Computed properties of Au2MgGeS4 (Pmn21)

This crystal was modelled from Cu2ZnGeS4 (Pmn21) by replacing Cu by Au, then replacing Zn by Mg.

Method
r2SCAN: meta-GGA DFT (VASP), gave the structure
HSE06: hybrid DFT (VASP), at the r2SCAN geometry
PBEsol: plane-wave DFT (VASP), relaxed for itself

Computing times, on virtual CPUs of a shared Intel Xeon server
Method | k-points | One run
r2SCAN (VASP) | 4×5×5 | not given
r2SCAN (GPAW) | 4×5×5 | 33 min on 8 CPUs
PBEsol (VASP) | 4×5×5 | not given
HSE06 (VASP) | 2×3×3 | not given
One run is the wall time to compute the 16-atom cell from scratch, at fixed geometry with those k-points, plus any analysis of its bands, orbitals and charges, which differs between methods.

The formation energy's elemental references include the S8 molecule.

Structure
The crystal is orthorhombic (Pmn21). Its primitive cell in POSCAR format:
Au2MgGeS4
1.0
7.7763 0 0
0 7.201 0
0 0 6.4388
S Au Mg Ge
8 4 2 2
Direct
0 0.5929 0.1742
0.5 0.4071 0.6742
0 0.3193 0.6711
0.5 0.6807 0.1711
0.2335 0.1514 0.1116
0.2665 0.8486 0.6116
0.7665 0.1514 0.1116
0.7335 0.8486 0.6116
0.1945 0.7428 0.9421
0.3055 0.2572 0.4421
0.8055 0.7428 0.9421
0.6945 0.2572 0.4421
0 0.6487 0.574
0.5 0.3513 0.074
0 0.3097 0.0125
0.5 0.6903 0.5125

Ge has 4 S at 2.20 to 2.29 Å.

Stability
At 0 K, the machine-learned potential PET-OMat-S finds no imaginary vibration in a supercell of 32 atoms.

Properties
Property | r2SCAN | HSE06 | PBEsol
Band gap (eV) | 1.60 | 2.26 | 1.07
Formation energy (eV/atom) | −0.524 | n/a | −0.432
Volume per atom (Å³) | 22.53 | n/a | 21.46
Harmonic-mean electron mass (m_e) | n/a | n/a | 0.421

In r2SCAN the gap is nearly direct; the valence edge is mainly S p and Au d; the conduction edge is mainly S p and Ge s. The machine-learned potential PET-OMat-S disagrees on the volume per atom, giving 24.14 Å³.